Relaxed structures: GeSi11C2

A uniaxial stress strained GeSi11C2 along [0001]. Positive strain is tensile. The atoms and the rest of the lattice relaxed, so that the only stress is the imposed one.

GeSi11C2 (R3m), relaxed in r2SCAN+rVV10:
{"group": "R3m", "cell": {"a": 3.644, "c": 63.377}, "sites": [["C", "3a", 0, 0, 0.2168], ["C", "3a", 0, 0, 0.6757], ["Ge", "3a", 0, 0, 0.3884], ["Si", "3a", 0, 0, 0.0697], ["Si", "3a", 0, 0, 0.1066], ["Si", "3a", 0, 0, 0.247], ["Si", "3a", 0, 0, 0.3511], ["Si", "3a", 0, 0, 0.5045], ["Si", "3a", 0, 0, 0.5414], ["Si", "3a", 0, 0, 0.6455], ["Si", "3a", 0, 0, 0.787], ["Si", "3a", 0, 0, 0.824], ["Si", "3a", 0, 0, 0.9278], ["Si", "3a", 0, 0, 0.9646]]}

GeSi11C2 (R3m), -0.8% uniaxial strain along [0001], relaxed in r2SCAN:
{"group": "R3m", "cell": {"a": 3.658, "c": 62.93}, "sites": [["C", "3a", 0, 0, 0.3243], ["C", "3a", 0, 0, 0.7833], ["Ge", "3a", 0, 0, 0.6114], ["Si", "3a", 0, 0, 0.0353], ["Si", "3a", 0, 0, 0.0722], ["Si", "3a", 0, 0, 0.1759], ["Si", "3a", 0, 0, 0.213], ["Si", "3a", 0, 0, 0.3546], ["Si", "3a", 0, 0, 0.4587], ["Si", "3a", 0, 0, 0.4957], ["Si", "3a", 0, 0, 0.6489], ["Si", "3a", 0, 0, 0.7529], ["Si", "3a", 0, 0, 0.8933], ["Si", "3a", 0, 0, 0.9303]]}

GeSi11C2 (R3m), -0.8% uniaxial strain along [0001], relaxed in PBEsol:
{"group": "R3m", "cell": {"a": 3.637, "c": 63.025}, "sites": [["C", "3a", 0, 0, 0.3242], ["C", "3a", 0, 0, 0.7834], ["Ge", "3a", 0, 0, 0.6118], ["Si", "3a", 0, 0, 0.0354], ["Si", "3a", 0, 0, 0.0722], ["Si", "3a", 0, 0, 0.1758], ["Si", "3a", 0, 0, 0.2128], ["Si", "3a", 0, 0, 0.3544], ["Si", "3a", 0, 0, 0.4584], ["Si", "3a", 0, 0, 0.4953], ["Si", "3a", 0, 0, 0.6493], ["Si", "3a", 0, 0, 0.7532], ["Si", "3a", 0, 0, 0.8934], ["Si", "3a", 0, 0, 0.9302]]}

GeSi11C2 (R3m), -0.8% uniaxial strain along [0001], relaxed in r2SCAN+rVV10:
{"group": "R3m", "cell": {"a": 3.65, "c": 62.871}, "sites": [["C", "3a", 0, 0, 0.3242], ["C", "3a", 0, 0, 0.7833], ["Ge", "3a", 0, 0, 0.6114], ["Si", "3a", 0, 0, 0.0353], ["Si", "3a", 0, 0, 0.0722], ["Si", "3a", 0, 0, 0.176], ["Si", "3a", 0, 0, 0.213], ["Si", "3a", 0, 0, 0.3546], ["Si", "3a", 0, 0, 0.4587], ["Si", "3a", 0, 0, 0.4956], ["Si", "3a", 0, 0, 0.6489], ["Si", "3a", 0, 0, 0.753], ["Si", "3a", 0, 0, 0.8934], ["Si", "3a", 0, 0, 0.9303]]}

GeSi11C2 (R3m), -0.8% uniaxial strain along [0001], relaxed in HSE06:
{"group": "R3m", "cell": {"a": 3.649, "c": 62.916}, "sites": [["C", "3a", 0, 0, 0.3244], ["C", "3a", 0, 0, 0.7832], ["Ge", "3a", 0, 0, 0.6115], ["Si", "3a", 0, 0, 0.0354], ["Si", "3a", 0, 0, 0.0723], ["Si", "3a", 0, 0, 0.1759], ["Si", "3a", 0, 0, 0.213], ["Si", "3a", 0, 0, 0.3547], ["Si", "3a", 0, 0, 0.4586], ["Si", "3a", 0, 0, 0.4956], ["Si", "3a", 0, 0, 0.6491], ["Si", "3a", 0, 0, 0.753], ["Si", "3a", 0, 0, 0.8933], ["Si", "3a", 0, 0, 0.9303]]}

GeSi11C2 (R3m), -1.6% uniaxial strain along [0001], relaxed in r2SCAN:
{"group": "R3m", "cell": {"a": 3.665, "c": 62.422}, "sites": [["C", "3a", 0, 0, 0.3242], ["C", "3a", 0, 0, 0.7834], ["Ge", "3a", 0, 0, 0.6113], ["Si", "3a", 0, 0, 0.0353], ["Si", "3a", 0, 0, 0.0723], ["Si", "3a", 0, 0, 0.1759], ["Si", "3a", 0, 0, 0.2131], ["Si", "3a", 0, 0, 0.3547], ["Si", "3a", 0, 0, 0.4587], ["Si", "3a", 0, 0, 0.4958], ["Si", "3a", 0, 0, 0.6489], ["Si", "3a", 0, 0, 0.7529], ["Si", "3a", 0, 0, 0.8933], ["Si", "3a", 0, 0, 0.9304]]}

GeSi11C2 (R3m), -1.6% uniaxial strain along [0001], relaxed in PBEsol:
{"group": "R3m", "cell": {"a": 3.645, "c": 62.517}, "sites": [["C", "3a", 0, 0, 0.3241], ["C", "3a", 0, 0, 0.7835], ["Ge", "3a", 0, 0, 0.6117], ["Si", "3a", 0, 0, 0.0354], ["Si", "3a", 0, 0, 0.0722], ["Si", "3a", 0, 0, 0.1758], ["Si", "3a", 0, 0, 0.2129], ["Si", "3a", 0, 0, 0.3545], ["Si", "3a", 0, 0, 0.4584], ["Si", "3a", 0, 0, 0.4954], ["Si", "3a", 0, 0, 0.6493], ["Si", "3a", 0, 0, 0.7531], ["Si", "3a", 0, 0, 0.8933], ["Si", "3a", 0, 0, 0.9303]]}

GeSi11C2 (R3m), -1.6% uniaxial strain along [0001], relaxed in r2SCAN+rVV10:
{"group": "R3m", "cell": {"a": 3.657, "c": 62.364}, "sites": [["C", "3a", 0, 0, 0.2166], ["C", "3a", 0, 0, 0.6759], ["Ge", "3a", 0, 0, 0.3887], ["Si", "3a", 0, 0, 0.0696], ["Si", "3a", 0, 0, 0.1067], ["Si", "3a", 0, 0, 0.2471], ["Si", "3a", 0, 0, 0.3511], ["Si", "3a", 0, 0, 0.5042], ["Si", "3a", 0, 0, 0.5413], ["Si", "3a", 0, 0, 0.6454], ["Si", "3a", 0, 0, 0.7869], ["Si", "3a", 0, 0, 0.8241], ["Si", "3a", 0, 0, 0.9277], ["Si", "3a", 0, 0, 0.9647]]}

GeSi11C2 (R3m), -1.6% uniaxial strain along [0001], relaxed in HSE06:
{"group": "R3m", "cell": {"a": 3.655, "c": 62.408}, "sites": [["C", "3a", 0, 0, 0.3243], ["C", "3a", 0, 0, 0.7834], ["Ge", "3a", 0, 0, 0.6114], ["Si", "3a", 0, 0, 0.0353], ["Si", "3a", 0, 0, 0.0723], ["Si", "3a", 0, 0, 0.1759], ["Si", "3a", 0, 0, 0.213], ["Si", "3a", 0, 0, 0.3547], ["Si", "3a", 0, 0, 0.4586], ["Si", "3a", 0, 0, 0.4957], ["Si", "3a", 0, 0, 0.649], ["Si", "3a", 0, 0, 0.7529], ["Si", "3a", 0, 0, 0.8932], ["Si", "3a", 0, 0, 0.9303]]}

GeSi11C2 (R3m), -2.4% uniaxial strain along [0001], relaxed in r2SCAN:
{"group": "R3m", "cell": {"a": 3.672, "c": 61.915}, "sites": [["C", "3a", 0, 0, 0.2165], ["C", "3a", 0, 0, 0.6759], ["Ge", "3a", 0, 0, 0.3888], ["Si", "3a", 0, 0, 0.0696], ["Si", "3a", 0, 0, 0.1068], ["Si", "3a", 0, 0, 0.2471], ["Si", "3a", 0, 0, 0.3511], ["Si", "3a", 0, 0, 0.5041], ["Si", "3a", 0, 0, 0.5413], ["Si", "3a", 0, 0, 0.6453], ["Si", "3a", 0, 0, 0.7868], ["Si", "3a", 0, 0, 0.8241], ["Si", "3a", 0, 0, 0.9276], ["Si", "3a", 0, 0, 0.9648]]}

GeSi11C2 (R3m), -2.4% uniaxial strain along [0001], relaxed in PBEsol:
{"group": "R3m", "cell": {"a": 3.653, "c": 62.008}, "sites": [["C", "3a", 0, 0, 0.324], ["C", "3a", 0, 0, 0.7836], ["Ge", "3a", 0, 0, 0.6116], ["Si", "3a", 0, 0, 0.0353], ["Si", "3a", 0, 0, 0.0723], ["Si", "3a", 0, 0, 0.1758], ["Si", "3a", 0, 0, 0.213], ["Si", "3a", 0, 0, 0.3545], ["Si", "3a", 0, 0, 0.4584], ["Si", "3a", 0, 0, 0.4956], ["Si", "3a", 0, 0, 0.6493], ["Si", "3a", 0, 0, 0.7531], ["Si", "3a", 0, 0, 0.8933], ["Si", "3a", 0, 0, 0.9304]]}

GeSi11C2 (R3m), -2.4% uniaxial strain along [0001], relaxed in r2SCAN+rVV10:
{"group": "R3m", "cell": {"a": 3.664, "c": 61.857}, "sites": [["C", "3a", 0, 0, 0.324], ["C", "3a", 0, 0, 0.7835], ["Ge", "3a", 0, 0, 0.6112], ["Si", "3a", 0, 0, 0.0352], ["Si", "3a", 0, 0, 0.0723], ["Si", "3a", 0, 0, 0.1759], ["Si", "3a", 0, 0, 0.2132], ["Si", "3a", 0, 0, 0.3547], ["Si", "3a", 0, 0, 0.4587], ["Si", "3a", 0, 0, 0.4959], ["Si", "3a", 0, 0, 0.6489], ["Si", "3a", 0, 0, 0.7529], ["Si", "3a", 0, 0, 0.8932], ["Si", "3a", 0, 0, 0.9304]]}

GeSi11C2 (R3m), -2.4% uniaxial strain along [0001], relaxed in HSE06:
{"group": "R3m", "cell": {"a": 3.662, "c": 61.901}, "sites": [["C", "3a", 0, 0, 0.3241], ["C", "3a", 0, 0, 0.7835], ["Ge", "3a", 0, 0, 0.6113], ["Si", "3a", 0, 0, 0.0352], ["Si", "3a", 0, 0, 0.0724], ["Si", "3a", 0, 0, 0.1758], ["Si", "3a", 0, 0, 0.2131], ["Si", "3a", 0, 0, 0.3547], ["Si", "3a", 0, 0, 0.4586], ["Si", "3a", 0, 0, 0.4958], ["Si", "3a", 0, 0, 0.649], ["Si", "3a", 0, 0, 0.7529], ["Si", "3a", 0, 0, 0.8932], ["Si", "3a", 0, 0, 0.9304]]}

GeSi11C2 (R3m), -2.4% uniaxial strain along [0001], other dimensions held, relaxed in r2SCAN:
{"group": "R3m", "cell": {"a": 3.652, "c": 61.915}, "sites": [["C", "3a", 0, 0, 0.324], ["C", "3a", 0, 0, 0.7835], ["Ge", "3a", 0, 0, 0.6113], ["Si", "3a", 0, 0, 0.0353], ["Si", "3a", 0, 0, 0.0723], ["Si", "3a", 0, 0, 0.1759], ["Si", "3a", 0, 0, 0.2131], ["Si", "3a", 0, 0, 0.3546], ["Si", "3a", 0, 0, 0.4587], ["Si", "3a", 0, 0, 0.4958], ["Si", "3a", 0, 0, 0.6489], ["Si", "3a", 0, 0, 0.7529], ["Si", "3a", 0, 0, 0.8932], ["Si", "3a", 0, 0, 0.9304]]}

GeSi11C2 (R3m), -2.4% uniaxial strain along [0001], other dimensions held, relaxed in PBEsol:
{"group": "R3m", "cell": {"a": 3.629, "c": 62.008}, "sites": [["C", "3a", 0, 0, 0.324], ["C", "3a", 0, 0, 0.7836], ["Ge", "3a", 0, 0, 0.6118], ["Si", "3a", 0, 0, 0.0354], ["Si", "3a", 0, 0, 0.0722], ["Si", "3a", 0, 0, 0.1758], ["Si", "3a", 0, 0, 0.2129], ["Si", "3a", 0, 0, 0.3544], ["Si", "3a", 0, 0, 0.4584], ["Si", "3a", 0, 0, 0.4954], ["Si", "3a", 0, 0, 0.6494], ["Si", "3a", 0, 0, 0.7532], ["Si", "3a", 0, 0, 0.8933], ["Si", "3a", 0, 0, 0.9303]]}

GeSi11C2 (R3m), -2.4% uniaxial strain along [0001], other dimensions held, relaxed in r2SCAN+rVV10:
{"group": "R3m", "cell": {"a": 3.644, "c": 61.857}, "sites": [["C", "3a", 0, 0, 0.324], ["C", "3a", 0, 0, 0.7835], ["Ge", "3a", 0, 0, 0.6113], ["Si", "3a", 0, 0, 0.0353], ["Si", "3a", 0, 0, 0.0723], ["Si", "3a", 0, 0, 0.1759], ["Si", "3a", 0, 0, 0.2131], ["Si", "3a", 0, 0, 0.3546], ["Si", "3a", 0, 0, 0.4587], ["Si", "3a", 0, 0, 0.4958], ["Si", "3a", 0, 0, 0.6489], ["Si", "3a", 0, 0, 0.753], ["Si", "3a", 0, 0, 0.8933], ["Si", "3a", 0, 0, 0.9304]]}

GeSi11C2 (R3m), -2.4% uniaxial strain along [0001], other dimensions held, relaxed in HSE06:
{"group": "R3m", "cell": {"a": 3.643, "c": 61.901}, "sites": [["C", "3a", 0, 0, 0.3241], ["C", "3a", 0, 0, 0.7835], ["Ge", "3a", 0, 0, 0.6114], ["Si", "3a", 0, 0, 0.0353], ["Si", "3a", 0, 0, 0.0723], ["Si", "3a", 0, 0, 0.1758], ["Si", "3a", 0, 0, 0.213], ["Si", "3a", 0, 0, 0.3547], ["Si", "3a", 0, 0, 0.4586], ["Si", "3a", 0, 0, 0.4957], ["Si", "3a", 0, 0, 0.6491], ["Si", "3a", 0, 0, 0.7529], ["Si", "3a", 0, 0, 0.8932], ["Si", "3a", 0, 0, 0.9303]]}
